Relaxed structures: MnBi2Se4

One point defect at a time was put into MnBi2Se4: Bi-on-Mn antisite (site 1 of 2); Se vacancy (site 3 of 4). The perfect cell has 28 atoms. Its lattice was held, and the atoms relaxed.

MnBi2Se4 (P-1), spin-polarized, not the ground state, relaxed in PBEsol:
{"group": "P-1", "cell": {"a": 4.022, "b": 6.832, "c": 13.736, "alpha": 87.81, "beta": 81.58, "gamma": 72.88}, "sites": [["Bi", "2i", 0.1536, 0.0632, 0.6299], ["Bi", "2i", 0.2054, 0.4462, 0.1424], ["Mn", "1a", 0, 0, 0], ["Mn", "1h", 0.5, 0.5, 0.5], ["Se", "2i", 0.1534, 0.251, 0.4418], ["Se", "2i", 0.1592, 0.8552, 0.8266], ["Se", "2i", 0.3889, 0.2668, 0.9561], ["Se", "2i", 0.4839, 0.3534, 0.679]]}

A neutral Bi-on-Mn antisite (site 1 of 2) in MnBi2Se4 (P-1), 28-atom cell, spin-polarized, not the ground state, relaxed in PBEsol:
{"group": "P-1", "cell": {"a": 6.832, "b": 8.043, "c": 13.736, "alpha": 81.58, "beta": 87.81, "gamma": 72.88}, "sites": [["Bi", "1f", 0.5, 0, 0.5], ["Bi", "2i", 0.0532, 0.8238, 0.6338], ["Bi", "2i", 0.0725, 0.3253, 0.6384], ["Bi", "2i", 0.4505, 0.851, 0.1422], ["Bi", "2i", 0.4513, 0.3523, 0.1407], ["Mn", "1h", 0.5, 0.5, 0.5], ["Mn", "2i", 0.0016, 0.7489, 0.9998], ["Se", "2i", 0.1461, 0.6698, 0.1725], ["Se", "2i", 0.1471, 0.171, 0.1725], ["Se", "2i", 0.2376, 0.8129, 0.4383], ["Se", "2i", 0.2393, 0.3505, 0.4396], ["Se", "2i", 0.2626, 0.4454, 0.9541], ["Se", "2i", 0.2665, 0.9445, 0.9572], ["Se", "2i", 0.3377, 0.9809, 0.6988], ["Se", "2i", 0.3556, 0.4982, 0.6801]]}

A neutral Se vacancy (site 3 of 4) in MnBi2Se4 (P-1), 28-atom cell, spin-polarized, not the ground state, relaxed in PBEsol:
27
Lattice="-6.5294 2.0108 -0.0114 0 8.0433 0 -0.0458 -2.0108 -13.5877" pbc="T T T"
Mn -0.068 -1.981 -13.538
Se -4.854 2.035 -13.022
Se -4.84 6.042 -12.999
Bi -2.917 -0.012 -11.681
Bi -2.896 4.079 -11.702
Se -0.968 2.021 -11.254
Se -0.976 6.061 -11.163
Se -4.312 6.041 -9.162
Se -4.223 1.931 -9.096
Bi -6.131 3.947 -8.606
Bi -6.047 8.033 -8.127
Se -1.641 3.989 -7.691
Se -1.761 -0.024 -7.557
Mn -3.23 5.874 -6.886
Mn -3.2 2.132 -6.777
Se -4.948 4.01 -6.007
Bi -0.431 -0.103 -5.087
Bi -0.398 4.145 -5.148
Se -2.427 6.037 -4.453
Se -2.291 1.956 -4.393
Se -5.638 2.015 -2.363
Se -5.619 6.072 -2.433
Bi -3.67 4.031 -1.965
Bi -3.645 8.088 -1.958
Se -1.759 2.037 -0.627
Se -1.74 6.044 -0.631
Mn -6.511 6.043 -0.047
